Relaxed structures: Cu2HgSiS2Te2

In Cu2HgSiS2Te2, a fraction x of the S atoms was replaced by Se. Every composition used one cell of 8 atoms with 2 of these sites, and the atoms and the lattice relaxed.

Cu2HgSiS2Te2 (Fmm2), relaxed in AM05 (SIESTA):
{"group": "Fmm2", "cell": {"a": 8.208, "b": 8.288, "c": 11.029}, "sites": [["Cu", "8b", 0.25, 0.25, 0.0058], ["Hg", "4a", 0, 0, 0.2157], ["S", "8d", 0.2159, 0, 0.5941], ["Si", "4a", 0, 0, 0.7117], ["Te", "8c", 0, 0.2286, 0.8622]]}

Cu2HgSiSeSTe2 (Cm), relaxed in PBEsol (VASP):
{"group": "Cm", "cell": {"a": 8.276, "b": 8.33, "c": 6.894, "beta": 126.63}, "sites": [["Cu", "4b", 0.2388, 0.2651, 0.9936], ["Hg", "2a", 0.2386, 0, 0.456], ["S", "2a", 0.3235, 0.5, 0.1994], ["Se", "2a", 0.3702, 0, 0.1756], ["Si", "2a", 0.2221, 0.5, 0.425], ["Te", "4b", 0.3599, 0.2747, 0.7301]]}

Cu2HgSiSeSTe2 (Cm), relaxed in r2SCAN (VASP):
{"group": "Cm", "cell": {"a": 8.429, "b": 8.417, "c": 6.946, "beta": 127.31}, "sites": [["Cu", "4b", 0.2672, 0.2333, 0.0098], ["Hg", "2a", 0.2342, 0.5, 0.5277], ["S", "2a", 0.1787, 0, 0.7958], ["Se", "2a", 0.1282, 0.5, 0.8269], ["Si", "2a", 0.2814, 0, 0.581], ["Te", "4b", 0.1457, 0.2223, 0.2727]]}

Cu2HgSiSeSTe2 (Cm), relaxed in AM05 (SIESTA):
{"group": "Cm", "cell": {"a": 8.316, "b": 8.415, "c": 6.937, "beta": 126.37}, "sites": [["Cu", "4b", 0.2432, 0.2667, 0.9985], ["Hg", "2a", 0.2226, 0, 0.4392], ["S", "2a", 0.3221, 0.5, 0.2001], ["Se", "2a", 0.3729, 0, 0.1791], ["Si", "2a", 0.2258, 0.5, 0.4335], ["Te", "4b", 0.3609, 0.2708, 0.7272]]}

Cu2HgSiSe2Te2 (Fmm2), relaxed in AM05 (SIESTA):
{"group": "Fmm2", "cell": {"a": 8.432, "b": 8.513, "c": 11.36}, "sites": [["Cu", "8b", 0.25, 0.25, 0.4926], ["Hg", "4a", 0, 0, 0.2239], ["Se", "8d", 0.2231, 0, 0.596], ["Si", "4a", 0, 0, 0.7213], ["Te", "8c", 0, 0.2296, 0.8647]]}
